Computed properties of HfNb3 (P4/mmm)

HfNb3 was modelled from HfTi3 (Pmmm; itself made from Ti by substitution) by replacing Ti by Nb.

The geometry is from PBE (Quantum ESPRESSO, 100 Ry cutoff) under symmetry constraints. Values from the machine-learned potential PET-OMat-S and AM05 (VASP) follow a separate relaxation.

Computing times, on virtual CPUs of a shared server
Method | k-points | One run
PBE (Quantum ESPRESSO) | 13×9×6 | 5.9 min on 8 CPUs
AM05 (VASP) | 13×9×6 | not given
TPSS (VASP) | 13×9×6 | not given
PET-OMat-S | n/a | under 1 s on 1 CPU
One run is the wall time to compute the 4-atom cell from scratch, at fixed geometry with those k-points, plus any analysis of its bands, orbitals and charges, which differs between methods.

The cell's proportions changed by 39% as it relaxed. The density of states is a broadened average over interpolated bands, and can be 20% or more from the value at the Fermi level itself. The Fermi velocity is from interpolated bands, which at times puts it 10 to 20% too low.

The crystal is tetragonal (P4/mmm). Its primitive cell in extended XYZ format, in Å:
4
Lattice="3.3389 0 0 0 3.3389 0 0 0 6.89" pbc="T T T"
Nb 0 0 5.316
Nb 1.669 1.669 0
Nb 0 0 1.574
Hf 1.669 1.669 3.445

At 0 K, AM05 finds no imaginary vibration at the zone centre, though PET-OMat-S finds it unstable against strain. In PBE it is unstable against its elements.

Property | PBE | PET-OMat-S | AM05
Formation energy (eV/atom) | 0.036 | 0.045 | 0.031
Volume per atom (Å³) | 19.20 | 19.30 | 18.56
Density of states at E_F (states/eV per atom) | 1.50 | n/a | 1.48
Highest phonon at Γ (cm⁻¹) | n/a | 185 | 205
Mean Fermi velocity (10⁵ m/s) | 4.1 | n/a | 4.3

It has no band gap in PBE, and the states at the Fermi level are mainly Nb d.